Orthorhombic TiWB3 from first principles

This crystal was derived from TiMoB3 (Cmcm; itself made from V2B3 by substitution) by replacing Mo by W.

How was it computed?
The geometry is from PBEsol (VASP, 520 eV cutoff) under symmetry constraints. Values from the machine-learned potential SevenNet-0 follow a separate relaxation.

Computing times, on virtual CPUs of a shared server
Method | k-points | One run
PBEsol (VASP) | 11×10×10 | not given
rSCAN (Quantum ESPRESSO) | 11×10×10 | 6.1 min on 12 CPUs
SevenNet-0 | n/a | under 1 s on 1 CPU
One run is the wall time to compute the 10-atom cell from scratch, at fixed geometry with those k-points, plus any analysis of its bands, orbitals and charges, which differs between methods.

The density of states is a broadened average over interpolated bands, and can be 20% or more from the value at the Fermi level itself.

What does the calculation predict?
Method | Formation energy (eV/atom) | Volume per atom (Å³) | Bulk modulus (GPa) | Density of states at E_F (states/eV per atom)
PBEsol | −0.580 | 9.22 | n/a | 0.37
SevenNet-0 | −0.679 | 9.52 | 292 | n/a

It has no band gap in PBEsol, and the states at the Fermi level are mainly W d and Ti d.

What is known of its stability?
At 0 K, SevenNet-0 finds no imaginary vibration in a supercell of 40 atoms.

Where are the atoms?
The crystal is orthorhombic (Cmcm). Its primitive cell in POSCAR format:
TiWB3
1.0
0 0 -3.047
-3.1912 0 0
-1.5956 9.4818 0
B Ti W
6 2 2
Direct
0.75 0.8321 0.3358
0.25 0.1679 0.6642
0.75 0.1186 0.7629
0.25 0.8814 0.2371
0.25 0.9763 0.0474
0.75 0.0237 0.9526
0.75 0.7031 0.5939
0.25 0.2969 0.4061
0.75 0.4287 0.1426
0.25 0.5713 0.8574